Relaxed structures: HgB2TiO6

Biaxial strain was applied to HgB2TiO6 in the (0001) plane. Positive strain is tensile. The atoms and the rest of the lattice relaxed, so that the only stress is the imposed one.

HgB2TiO6 (R-3), -1.5% biaxial strain in the (0001) plane, relaxed in PBEsol (GPAW):
{"group": "R-3", "cell": {"a": 4.771, "c": 15.691}, "sites": [["B", "6c", 0, 0, 0.2393], ["Hg", "3a", 0, 0, 0], ["O", "18f", 0.0258, 0.623, 0.9069], ["Ti", "3b", 0, 0, 0.5]]}

HgB2TiO6 (R-3), -0.75% biaxial strain in the (0001) plane, relaxed in PBEsol (GPAW):
{"group": "R-3", "cell": {"a": 4.807, "c": 15.515}, "sites": [["B", "6c", 0, 0, 0.2396], ["Hg", "3a", 0, 0, 0], ["O", "18f", 0.0266, 0.6205, 0.9072], ["Ti", "3b", 0, 0, 0.5]]}

HgB2TiO6 (R-3), +0.75% biaxial strain in the (0001) plane, relaxed in PBEsol (GPAW):
{"group": "R-3", "cell": {"a": 4.88, "c": 15.192}, "sites": [["B", "6c", 0, 0, 0.2401], ["Hg", "3a", 0, 0, 0], ["O", "18f", 0.0284, 0.4122, 0.9076], ["Ti", "3b", 0, 0, 0.5]]}

HgB2TiO6 (R-3), +1.5% biaxial strain in the (0001) plane, relaxed in PBEsol (GPAW):
{"group": "R-3", "cell": {"a": 4.916, "c": 15.045}, "sites": [["B", "6c", 0, 0, 0.2402], ["Hg", "3a", 0, 0, 0], ["O", "18f", 0.0294, 0.6144, 0.9077], ["Ti", "3b", 0, 0, 0.5]]}

HgB2TiO6 (R-3), +1.5% biaxial strain in the (0001) plane, other dimensions held, relaxed in PBEsol (GPAW):
{"group": "R-3", "cell": {"a": 4.916, "c": 15.349}, "sites": [["B", "6c", 0, 0, 0.2394], ["Hg", "3a", 0, 0, 0], ["O", "18f", 0.0291, 0.6148, 0.907], ["Ti", "3b", 0, 0, 0.5]]}
